Mg3ZnSe4 (Pm-3m)

Mg3ZnSe4 was derived from MgO (Fm-3m) by replacing 25% of the Mg by Zn in an ordered pattern, then replacing O by Se.

How was it computed?
PBEsol: plane-wave DFT (VASP), gave the structure
SevenNet-l3i5: machine-learned potential, relaxed for itself

Computing times, on virtual CPUs of a shared server
Method | k-points | One run
PBEsol (VASP) | 7×7×7 | not given
rSCAN (GPAW) | 7×7×7 | 3.2 min on 4 CPUs
SevenNet-l3i5 | n/a | under 1 s on 1 CPU
One run is the wall time to compute the 8-atom cell from scratch, at fixed geometry with those k-points, plus any analysis of its bands, orbitals and charges, which differs between methods.

A machine-learned potential finds that this structure, once disturbed, distorts and gains at least 6 meV per atom. The density of states is a broadened average over interpolated bands, and can be 20% or more from the value at the Fermi level itself. The orbitals' densities at the program's own Fermi level add up to more than the PBEsol density of states. Two such values in three are over 10% too low, and some by half. PBEsol: This metal's phonons change too much with the k-mesh or smearing to give.

Where are the atoms?
Cubic, Pm-3m (No. 221), with a = 5.408 Å
Se 1b (1/2, 1/2, 1/2), 3d (0, 0, 1/2)
Zn 1a (0, 0, 0)
Mg 3c (0, 1/2, 1/2)

What does the calculation predict?
Property | PBEsol | SevenNet-l3i5
Formation energy (eV/atom) | −1.039 | −1.013
Volume per atom (Å³) | 19.78 | 20.56
Bulk modulus (GPa) | 69 | 67
Density of states at E_F (states/eV per atom) | 0.06 | n/a
Shear modulus (GPa) | 43 | 34

It has no band gap in PBEsol, and the states at the Fermi level are mainly Se p.

What is known of its stability?
At 0 K, PBEsol finds no imaginary vibration at the zone centre, though SevenNet-l3i5 finds it unstable, with imaginary vibration at the zone centre (down to 61i cm⁻¹).